Computed properties of Sc5AlN6 (P-6m2)

This crystal was built from Ga5AlN6 (P3m1; itself made from GaN by substitution) by replacing Ga by Sc.

How was it computed?
The geometry is from PBEsol (420 eV cutoff) under symmetry constraints. Single-point runs followed with the hybrid HSE06+D3(BJ)-ATM. Values from the machine-learned potential PET-OMAD-S follow a separate relaxation.

Computing times, on virtual CPUs of a shared Intel Xeon (Granite Rapids) server
Method | k-points | One run
PBEsol | 10×10×2 | 46 s on 1 CPU
r2SCAN+rVV10 | 10×10×2 | 48 s on 1 CPU
HSE06+D3(BJ)-ATM | 6×6×1 | 62 s on 2 CPUs
PET-OMAD-S | n/a | under 1 s on 1 CPU
One run is the wall time to compute the 12-atom cell from scratch, at fixed geometry with those k-points, plus any analysis of its bands, orbitals and charges, which differs between methods.

The cell's proportions changed by 35% as it relaxed.

Where are the atoms?
The crystal is hexagonal (P-6m2). Its primitive cell in POSCAR format:
Sc5AlN6
1.0
-1.8237 3.1587 0
-1.8237 -3.1587 0
0 0 13.1661
N Al Sc
6 1 5
Direct
0.6667 0.3333 0.3153
0.3333 0.6667 0.1458
0.6667 0.3333 0.6458
0.3333 0.6667 0.4882
0.6667 0.3333 0.9764
0.3333 0.6667 0.8034
0.3333 0.6667 0.6458
0.6667 0.3333 0.1458
0.3333 0.6667 0.3161
0.6667 0.3333 0.4861
0.6667 0.3333 0.8056
0.3333 0.6667 0.9755

What does the calculation predict?
Property | PBEsol | HSE06+D3(BJ)-ATM | PET-OMAD-S
Band gap (eV) | 0.70 | 1.88 | n/a
Formation energy (eV/atom) | −1.782 | n/a | −1.815
Volume per atom (Å³) | 12.64 | n/a | 12.64
Mean static permittivity | 26.2 | n/a | n/a
Bulk modulus (GPa) | 174 | n/a | 169

In PBEsol the gap is indirect; the valence edge is mainly N p; the conduction edge is mainly Sc d.

What is known of its stability?
At 0 K, PBEsol finds no imaginary vibration at the zone centre.